Relaxed structures: LiPd

The outermost plane of Li on both faces of a (11-20) film of LiPd was replaced by Zn, Ag or Cd. The film has 14 atoms in its cell. They relaxed, at the in-plane lattice that an earlier step gave it.

A (11-20) film of LiPd, about 10 Å thick, relaxed in PBEsol (VASP):
14
Lattice="4.1431 0 0 0 4.7477 0 0 0 21.2389" pbc="T T F"
Li 0 2.525 6.193
Pd 2.072 0.777 6.631
Li 0 0.034 7.789
Pd 2.072 3.125 7.879
Li 0 2.351 9.173
Pd 2.072 0.737 9.281
Pd 2.072 3.105 10.619
Li 0 4.701 10.619
Pd 2.072 0.737 11.958
Li 0 2.351 12.065
Li 0 0.034 13.45
Pd 2.072 3.125 13.36
Pd 2.072 0.777 14.608
Li 0 2.525 15.046

A (11-20) film of LiPd, about 10 Å thick, with Zn for the outermost Li, relaxed in PBEsol (VASP):
14
Lattice="4.1431 0 0 0 4.7477 0 0 0 21.8525" pbc="T T F"
Zn 0 2.384 6.808
Pd 2.072 0.85 6.875
Li 0 0.001 8.083
Pd 2.072 3.172 8.164
Li 0 2.36 9.524
Pd 2.072 0.76 9.58
Pd 2.072 3.132 10.926
Li 0 4.719 10.926
Pd 2.072 0.76 12.273
Li 0 2.36 12.328
Pd 2.072 3.172 13.688
Li 0 0.001 13.77
Pd 2.072 0.85 14.977
Zn 0 2.384 15.044

A (11-20) film of LiPd, about 10 Å thick, with Ag for the outermost Li, relaxed in PBEsol (VASP):
14
Lattice="4.1431 0 0 0 4.7477 0 0 0 21.8525" pbc="T T F"
Ag 0 2.546 6.607
Pd 2.072 0.762 6.917
Li 0 0.033 8.045
Pd 2.072 3.148 8.239
Li 0 2.336 9.447
Pd 2.072 0.738 9.586
Pd 2.072 3.096 10.926
Li 0 4.68 10.926
Pd 2.072 0.738 12.267
Li 0 2.336 12.405
Pd 2.072 3.148 13.613
Li 0 0.033 13.808
Pd 2.072 0.762 14.935
Ag 0 2.546 15.245

A (11-20) film of LiPd, about 10 Å thick, with Cd for the outermost Li, relaxed in PBEsol (VASP):
14
Lattice="4.1431 0 0 0 4.7477 0 0 0 21.8525" pbc="T T F"
Cd 0 2.555 6.442
Pd 2.072 0.76 6.858
Li 0 0.047 8.085
Pd 2.072 3.122 8.181
Li 0 2.35 9.482
Pd 2.072 0.721 9.581
Pd 2.072 3.096 10.926
Li 0 4.697 10.926
Pd 2.072 0.721 12.272
Li 0 2.35 12.37
Pd 2.072 3.122 13.672
Li 0 0.047 13.767
Pd 2.072 0.76 14.995
Cd 0 2.555 15.41
